Relaxed structures: Sc3HfZr2Ni6

Biaxial strain was applied to Sc3HfZr2Ni6 in the (001) plane. Positive strain is tensile. Indices refer to the conventional cell of the ordered crystal (C2/m). On the tetragonal axes of the simpler crystal in which Hf and Zr aren't told apart, (001) is of the type {111}. The atoms and the rest of the lattice relaxed, so that the only stress is the imposed one.

Sc3HfZr2Ni6 (C2/m), relaxed in PBEsol:
{"group": "C2/m", "cell": {"a": 8.889, "b": 6.275, "c": 7.092, "beta": 109.76}, "sites": [["Hf", "2c", 0, 0, 0.5], ["Ni", "4f", 0.25, 0.25, 0.5], ["Ni", "8j", 0.0911, 0.2514, 0.8236], ["Sc", "2d", 0, 0.5, 0.5], ["Sc", "4i", 0.1618, 0, 0.166], ["Zr", "4i", 0.1638, 0.5, 0.1643]]}

Sc3HfZr2Ni6 (C2/m), relaxed in r2SCAN+rVV10:
{"group": "C2/m", "cell": {"a": 9.002, "b": 6.273, "c": 7.086, "beta": 109.47}, "sites": [["Hf", "2c", 0, 0, 0.5], ["Ni", "4f", 0.25, 0.25, 0.5], ["Ni", "8j", 0.1002, 0.2512, 0.8204], ["Sc", "2d", 0, 0.5, 0.5], ["Sc", "4i", 0.1582, 0, 0.1641], ["Zr", "4i", 0.1609, 0.5, 0.1627]]}

Sc3HfZr2Ni6 (C2/m), relaxed in HISS:
{"group": "C2/m", "cell": {"a": 9.194, "b": 6.274, "c": 7.026, "beta": 109.56}, "sites": [["Hf", "2c", 0, 0, 0.5], ["Ni", "4f", 0.25, 0.25, 0.5], ["Ni", "8j", 0.1119, 0.2512, 0.8184], ["Sc", "2d", 0, 0.5, 0.5], ["Sc", "4i", 0.1574, 0, 0.1634], ["Zr", "4i", 0.1608, 0.5, 0.1598]]}

Sc3HfZr2Ni6 (C2/m), relaxed in HSE06:
{"group": "C2/m", "cell": {"a": 9.181, "b": 6.288, "c": 7.047, "beta": 109.47}, "sites": [["Hf", "2c", 0, 0, 0.5], ["Ni", "4f", 0.25, 0.25, 0.5], ["Ni", "8j", 0.1105, 0.251, 0.8204], ["Sc", "2d", 0, 0.5, 0.5], ["Sc", "4i", 0.1575, 0, 0.1637], ["Zr", "4i", 0.161, 0.5, 0.1607]]}

Sc3HfZr2Ni6 (C2/m), -1% biaxial strain in the (001) plane, relaxed in r2SCAN:
{"group": "C2/m", "cell": {"a": 8.943, "b": 6.235, "c": 7.175, "beta": 109.02}, "sites": [["Hf", "2c", 0, 0, 0.5], ["Ni", "4f", 0.25, 0.25, 0.5], ["Ni", "8j", 0.095, 0.2525, 0.8164], ["Sc", "2d", 0, 0.5, 0.5], ["Sc", "4i", 0.1587, 0, 0.1642], ["Zr", "4i", 0.1622, 0.5, 0.1623]]}

Sc3HfZr2Ni6 (C2/m), -1% biaxial strain in the (001) plane, relaxed in PBEsol:
{"group": "C2/m", "cell": {"a": 8.802, "b": 6.212, "c": 7.15, "beta": 109.15}, "sites": [["Hf", "2c", 0, 0, 0.5], ["Ni", "4f", 0.25, 0.25, 0.5], ["Ni", "8j", 0.0861, 0.2536, 0.8187], ["Sc", "2d", 0, 0.5, 0.5], ["Sc", "4i", 0.162, 0, 0.1655], ["Zr", "4i", 0.1651, 0.5, 0.1632]]}

Sc3HfZr2Ni6 (C2/m), -1% biaxial strain in the (001) plane, relaxed in r2SCAN+rVV10:
{"group": "C2/m", "cell": {"a": 8.912, "b": 6.211, "c": 7.152, "beta": 109.04}, "sites": [["Hf", "2c", 0, 0, 0.5], ["Ni", "4f", 0.25, 0.25, 0.5], ["Ni", "8j", 0.0955, 0.2526, 0.8164], ["Sc", "2d", 0, 0.5, 0.5], ["Sc", "4i", 0.1582, 0, 0.1638], ["Zr", "4i", 0.1617, 0.5, 0.1621]]}

Sc3HfZr2Ni6 (C2/m), -1% biaxial strain in the (001) plane, relaxed in HISS:
{"group": "C2/m", "cell": {"a": 9.105, "b": 6.207, "c": 7.085, "beta": 109.15}, "sites": [["Hf", "2b", 0, 0.5, 0], ["Ni", "4e", 0.25, 0.25, 0], ["Ni", "8j", 0.1095, 0.2479, 0.3168], ["Sc", "2a", 0, 0, 0], ["Sc", "4i", 0.1567, 0.5, 0.6634], ["Zr", "4i", 0.1602, 0, 0.6596]]}

Sc3HfZr2Ni6 (C2/m), -1% biaxial strain in the (001) plane, relaxed in HSE06:
{"group": "C2/m", "cell": {"a": 9.095, "b": 6.224, "c": 7.105, "beta": 109.1}, "sites": [["Hf", "2c", 0, 0, 0.5], ["Ni", "4f", 0.25, 0.25, 0.5], ["Ni", "8j", 0.1077, 0.2521, 0.8184], ["Sc", "2d", 0, 0.5, 0.5], ["Sc", "4i", 0.157, 0, 0.1636], ["Zr", "4i", 0.1605, 0.5, 0.1604]]}

Sc3HfZr2Ni6 (C2/m), +1% biaxial strain in the (001) plane, relaxed in r2SCAN:
{"group": "C2/m", "cell": {"a": 9.123, "b": 6.361, "c": 7.042, "beta": 109.76}, "sites": [["Hf", "2c", 0, 0, 0.5], ["Ni", "4f", 0.25, 0.25, 0.5], ["Ni", "8j", 0.1042, 0.2497, 0.8229], ["Sc", "2d", 0, 0.5, 0.5], ["Sc", "4i", 0.1586, 0, 0.1644], ["Zr", "4i", 0.1612, 0.5, 0.1628]]}

Sc3HfZr2Ni6 (C2/m), +1% biaxial strain in the (001) plane, relaxed in PBEsol:
{"group": "C2/m", "cell": {"a": 8.98, "b": 6.337, "c": 7.028, "beta": 110.14}, "sites": [["Hf", "2c", 0, 0, 0.5], ["Ni", "4f", 0.25, 0.25, 0.5], ["Ni", "8j", 0.0965, 0.2502, 0.8256], ["Sc", "2d", 0, 0.5, 0.5], ["Sc", "4i", 0.1612, 0, 0.1658], ["Zr", "4i", 0.1626, 0.5, 0.1642]]}

Sc3HfZr2Ni6 (C2/m), +1% biaxial strain in the (001) plane, relaxed in r2SCAN+rVV10:
{"group": "C2/m", "cell": {"a": 9.092, "b": 6.337, "c": 7.022, "beta": 109.79}, "sites": [["Hf", "2c", 0, 0, 0.5], ["Ni", "4f", 0.25, 0.25, 0.5], ["Ni", "8j", 0.1039, 0.2501, 0.8226], ["Sc", "2d", 0, 0.5, 0.5], ["Sc", "4i", 0.1582, 0, 0.1641], ["Zr", "4i", 0.1607, 0.5, 0.1627]]}

Sc3HfZr2Ni6 (C2/m), +1% biaxial strain in the (001) plane, relaxed in HISS:
{"group": "C2/m", "cell": {"a": 9.289, "b": 6.333, "c": 6.971, "beta": 109.91}, "sites": [["Hf", "2c", 0, 0, 0.5], ["Ni", "4f", 0.25, 0.25, 0.5], ["Ni", "8j", 0.1138, 0.2503, 0.8193], ["Sc", "2d", 0, 0.5, 0.5], ["Sc", "4i", 0.158, 0, 0.1633], ["Zr", "4i", 0.1616, 0.5, 0.16]]}

Sc3HfZr2Ni6 (C2/m), +1% biaxial strain in the (001) plane, relaxed in HSE06:
{"group": "C2/m", "cell": {"a": 9.279, "b": 6.349, "c": 6.984, "beta": 109.8}, "sites": [["Hf", "2c", 0, 0, 0.5], ["Ni", "4f", 0.25, 0.25, 0.5], ["Ni", "8j", 0.1133, 0.2498, 0.8215], ["Sc", "2d", 0, 0.5, 0.5], ["Sc", "4i", 0.1578, 0, 0.1637], ["Zr", "4i", 0.1614, 0.5, 0.1607]]}

Sc3HfZr2Ni6 (C2/m), +2% biaxial strain in the (001) plane, relaxed in r2SCAN:
{"group": "C2/m", "cell": {"a": 9.214, "b": 6.424, "c": 6.975, "beta": 110.04}, "sites": [["Hf", "2c", 0, 0, 0.5], ["Ni", "4f", 0.25, 0.25, 0.5], ["Ni", "8j", 0.1073, 0.2483, 0.8241], ["Sc", "2d", 0, 0.5, 0.5], ["Sc", "4i", 0.1588, 0, 0.1644], ["Zr", "4i", 0.1612, 0.5, 0.1626]]}

Sc3HfZr2Ni6 (C2/m), +2% biaxial strain in the (001) plane, relaxed in PBEsol:
{"group": "C2/m", "cell": {"a": 9.069, "b": 6.4, "c": 6.955, "beta": 110.39}, "sites": [["Hf", "2c", 0, 0, 0.5], ["Ni", "4f", 0.25, 0.25, 0.5], ["Ni", "8j", 0.1013, 0.2494, 0.8269], ["Sc", "2d", 0, 0.5, 0.5], ["Sc", "4i", 0.1606, 0, 0.1656], ["Zr", "4i", 0.1619, 0.5, 0.1639]]}

Sc3HfZr2Ni6 (C2/m), +2% biaxial strain in the (001) plane, relaxed in r2SCAN+rVV10:
{"group": "C2/m", "cell": {"a": 9.182, "b": 6.399, "c": 6.955, "beta": 110.07}, "sites": [["Hf", "2c", 0, 0, 0.5], ["Ni", "4f", 0.25, 0.25, 0.5], ["Ni", "8j", 0.1071, 0.2488, 0.8239], ["Sc", "2d", 0, 0.5, 0.5], ["Sc", "4i", 0.1583, 0, 0.1641], ["Zr", "4i", 0.1607, 0.5, 0.1625]]}

Sc3HfZr2Ni6 (C2/m), +2% biaxial strain in the (001) plane, relaxed in HISS:
{"group": "C2/m", "cell": {"a": 9.381, "b": 6.395, "c": 6.914, "beta": 110.22}, "sites": [["Hf", "2b", 0, 0.5, 0], ["Ni", "4e", 0.25, 0.25, 0], ["Ni", "8j", 0.1159, 0.2503, 0.3195], ["Sc", "2a", 0, 0, 0], ["Sc", "4i", 0.1584, 0.5, 0.6632], ["Zr", "4i", 0.1624, 0, 0.6598]]}

Sc3HfZr2Ni6 (C2/m), +2% biaxial strain in the (001) plane, relaxed in HSE06:
{"group": "C2/m", "cell": {"a": 9.371, "b": 6.412, "c": 6.928, "beta": 110.14}, "sites": [["Hf", "2c", 0, 0, 0.5], ["Ni", "4f", 0.25, 0.25, 0.5], ["Ni", "8j", 0.1152, 0.2488, 0.8218], ["Sc", "2d", 0, 0.5, 0.5], ["Sc", "4i", 0.1584, 0, 0.1636], ["Zr", "4i", 0.1621, 0.5, 0.1604]]}

Sc3HfZr2Ni6 (C2/m), +2% biaxial strain in the (001) plane, other dimensions held, relaxed in r2SCAN:
{"group": "C2/m", "cell": {"a": 9.214, "b": 6.424, "c": 7.124, "beta": 109.82}, "sites": [["Hf", "2c", 0, 0, 0.5], ["Ni", "4f", 0.25, 0.25, 0.5], ["Ni", "8j", 0.105, 0.2481, 0.8223], ["Sc", "2d", 0, 0.5, 0.5], ["Sc", "4i", 0.1594, 0, 0.165], ["Zr", "4i", 0.1622, 0.5, 0.1628]]}

Sc3HfZr2Ni6 (C2/m), +2% biaxial strain in the (001) plane, other dimensions held, relaxed in PBEsol:
{"group": "C2/m", "cell": {"a": 9.069, "b": 6.4, "c": 7.106, "beta": 110.11}, "sites": [["Hf", "2c", 0, 0, 0.5], ["Ni", "4f", 0.25, 0.25, 0.5], ["Ni", "8j", 0.0974, 0.249, 0.8251], ["Sc", "2d", 0, 0.5, 0.5], ["Sc", "4i", 0.1616, 0, 0.1662], ["Zr", "4i", 0.1631, 0.5, 0.1643]]}

Sc3HfZr2Ni6 (C2/m), +2% biaxial strain in the (001) plane, other dimensions held, relaxed in r2SCAN+rVV10:
{"group": "C2/m", "cell": {"a": 9.182, "b": 6.399, "c": 7.102, "beta": 109.83}, "sites": [["Hf", "2c", 0, 0, 0.5], ["Ni", "4f", 0.25, 0.25, 0.5], ["Ni", "8j", 0.1046, 0.2489, 0.822], ["Sc", "2d", 0, 0.5, 0.5], ["Sc", "4i", 0.159, 0, 0.1647], ["Zr", "4i", 0.1618, 0.5, 0.1628]]}

Sc3HfZr2Ni6 (C2/m), +2% biaxial strain in the (001) plane, other dimensions held, relaxed in HISS:
{"group": "C2/m", "cell": {"a": 9.381, "b": 6.395, "c": 7.044, "beta": 109.89}, "sites": [["Hf", "2c", 0, 0, 0.5], ["Ni", "4f", 0.25, 0.25, 0.5], ["Ni", "8j", 0.1152, 0.2491, 0.8186], ["Sc", "2d", 0, 0.5, 0.5], ["Sc", "4i", 0.1592, 0, 0.1641], ["Zr", "4i", 0.1632, 0.5, 0.16]]}

Sc3HfZr2Ni6 (C2/m), +2% biaxial strain in the (001) plane, other dimensions held, relaxed in HSE06:
{"group": "C2/m", "cell": {"a": 9.371, "b": 6.412, "c": 7.062, "beta": 109.84}, "sites": [["Hf", "2c", 0, 0, 0.5], ["Ni", "4f", 0.25, 0.25, 0.5], ["Ni", "8j", 0.1142, 0.2484, 0.8207], ["Sc", "2d", 0, 0.5, 0.5], ["Sc", "4i", 0.159, 0, 0.1643], ["Zr", "4i", 0.163, 0.5, 0.1606]]}
